Hg3S2Se (Imm2)

Hg3S2Se was built from Cd3S2Se (Imm2; itself made from CdS by substitution) by replacing Cd by Hg.

How was it computed?
Structure relaxed by PBEsol in our DFT code. Relaxed separately: the machine-learned potential PET-OMat-S and r2SCAN+D3(BJ) (our DFT code).

Computing times, on virtual CPUs of a shared Intel Xeon (Granite Rapids) server
Method | k-points | One run
PBEsol (our DFT code) | 7×7×7 | 2.6 min on 1 CPU
r2SCAN+D3(BJ) (our DFT code) | 7×7×7 | 2.5 min on 1 CPU
PET-OMat-S | n/a | under 1 s on 1 CPU
One run is the wall time to compute the 6-atom cell from scratch, at fixed geometry with those k-points, plus any analysis of its bands, orbitals and charges, which differs between methods.

The formation energy's elemental references include the S8 molecule.

Where are the atoms?
The crystal is orthorhombic (Imm2). Its primitive cell in POSCAR format:
Hg3S2Se
1.0
-4.2121 0 0
0 0 -5.9596
2.106 -6.3254 -2.9798
S Se Hg
2 1 3
Direct
0.6678 0.0814 0.3356
0.3322 0.417 0.6644
0 0.7525 0
0.172 0.8353 0.3441
0.828 0.1794 0.6559
0.5 0.4845 0

What is known of its stability?
At 0 K, PBEsol finds no imaginary vibration at the zone centre, though local-orbital revPBE+D3 in the program SIESTA finds a vibration that is very soft or unstable.

What does the calculation predict?
Method | Formation energy (eV/atom) | Volume per atom (Å³) | Bulk modulus (GPa) | Highest TO phonon at Γ (cm⁻¹)
PBEsol | −0.201 | 26.46 | 57 | 272
PET-OMat-S | −0.144 | 28.21 | 46 | 251
r2SCAN+D3(BJ) | −0.256 | 26.73 | 58 | 276

It has no band gap in PBEsol.